Relaxed structures: YScAl2N4

In YScAl2N4, one Al atom in 8 (site 1 of 2) was replaced by Si or Zn. All runs used one cell of 32 atoms, in which the atoms and the lattice relaxed.

Si substituting for Al (site 1 of 2) in YScAl2N4 (P2/m), 1 in 8, relaxed in LDA (VASP):
{"group": "C2/m", "cell": {"a": 10.639, "b": 6.148, "c": 10.149, "beta": 100.1}, "sites": [["Al", "2d", 0, 0.5, 0.5], ["Al", "4f", 0.25, 0.25, 0.5], ["Al", "4g", 0, 0.2496, 0], ["Al", "4i", 0.2499, 0, 0.9992], ["N", "4i", 0.0601, 0.5, 0.8898], ["N", "4i", 0.0615, 0, 0.8911], ["N", "4i", 0.1835, 0, 0.6053], ["N", "4i", 0.1892, 0.5, 0.6091], ["N", "8j", 0.0666, 0.2417, 0.3924], ["N", "8j", 0.1806, 0.2517, 0.1129], ["Sc", "4i", 0.1242, 0.5, 0.2482], ["Sc", "4i", 0.125, 0, 0.2479], ["Si", "2c", 0, 0, 0.5], ["Y", "8j", 0.1255, 0.2504, 0.7509]]}

Zn substituting for Al (site 1 of 2) in YScAl2N4 (P2/m), 1 in 8, spin-polarized, relaxed in LDA (VASP):
{"group": "C2/m", "cell": {"a": 10.791, "b": 6.224, "c": 10.084, "beta": 100.4}, "sites": [["Al", "2d", 0, 0.5, 0.5], ["Al", "4f", 0.25, 0.25, 0.5], ["Al", "4g", 0, 0.2474, 0], ["Al", "4i", 0.2495, 0, 0.0017], ["N", "4i", 0.0592, 0, 0.8882], ["N", "4i", 0.0616, 0.5, 0.8903], ["N", "4i", 0.1894, 0.5, 0.611], ["N", "4i", 0.1972, 0, 0.614], ["N", "8j", 0.0721, 0.2598, 0.383], ["N", "8j", 0.1822, 0.2477, 0.1119], ["Sc", "4i", 0.1246, 0.5, 0.2455], ["Sc", "4i", 0.1255, 0, 0.254], ["Y", "8j", 0.1237, 0.2484, 0.7471], ["Zn", "2c", 0, 0, 0.5]]}
